Computed properties of WPtS3Se (Pm)

This crystal was derived from SnPtS3Se (Pm; itself made from PtS2 by substitution) by replacing Sn by W.

We optimised the atoms and lattice with plane-wave r2SCAN+rVV10 in VASP, keeping the symmetry. We then ran RPA@r2SCAN (VASP) on the result. For comparison we relaxed it with rev-vdW-DF2 (VASP).

Computing times, on virtual CPUs of a shared AMD EPYC server
Method | k-points | One run
r2SCAN+rVV10 (VASP) | 7×10×6 | 3.4 min on 6 CPUs
rev-vdW-DF2 (VASP) | 7×10×6 | 2.1 min on 2 CPUs
r2SCAN (VASP) | 7×10×6 | 6 min on 1 CPU
HSE06 (VASP) | 4×6×3 | 9.7 min on 16 CPUs
RPA@r2SCAN (VASP) | n/a | 1.7 h on 16 CPUs
One run is the wall time to compute the 6-atom cell from scratch, at fixed geometry with those k-points, plus any analysis of its bands, orbitals and charges, which differs between methods. The RPA's time for a cell covers about twenty starts of its program, on the primitive cell and several k-meshes, which count as one run.

A machine-learned potential finds that this structure, once disturbed, distorts and gains at least 50 meV per atom. The formation energy's elemental references include the S8 molecule. The RPA's numerical error is about 5 meV per atom in a crystal with a clear gap and 15 in one without, or at times three times that, so it doesn't resolve smaller differences. Optical values are for the mean permittivity over polarisations, from direct transitions, broadened by 0.1 eV or more, and lack excitons, local fields and phonons. They have a k-mesh of their own (12×16×10), which can leave them a few per cent off. Free electrons have Gaussian fillings of 0.2 eV here, and an assumed damping of 0.1 eV. In tests on known metals, the reflectance of orange or red light was typically 5 points off, but up to 30 in coloured ones such as copper and gold. In tests on known crystals, the index and extinction at 193 nm were typically 0.1 off, and at times 0.6. The density of states is a broadened average over interpolated bands, and can be 20% or more from the value at the Fermi level itself.

Property | r2SCAN+rVV10 | rev-vdW-DF2 | RPA@r2SCAN
Formation energy (eV/atom) | −0.427 | −0.414 | −0.386
Volume per atom (Å³) | 19.88 | 19.64 | n/a
Reflectance at 589 nm (%) | 37.8 | 37.7 | n/a
Refractive index at 589 nm | 2.75 | 2.98 | n/a
Extinction coefficient at 193 nm | 1.77 | 1.88 | n/a
Density of states at E_F (states/eV per atom) | 0.37 | 0.44 | n/a

It has no band gap in r2SCAN+rVV10, and the states at the Fermi level are mainly W d, Pt d and S p.

The crystal is monoclinic, Pm (No. 6), with a = 5.907 Å, b = 3.342 Å, c = 6.045 Å, β = 91.2°. Its sites are S 1b (0.260, 1/2, 0.147), 1b (0.796, 1/2, 0.828), 1a (0.730, 0, 0.333); Se 1a (0.238, 0, 0.672); W 1a (0.982, 0, 0.050); Pt 1b (0.994, 1/2, 0.471).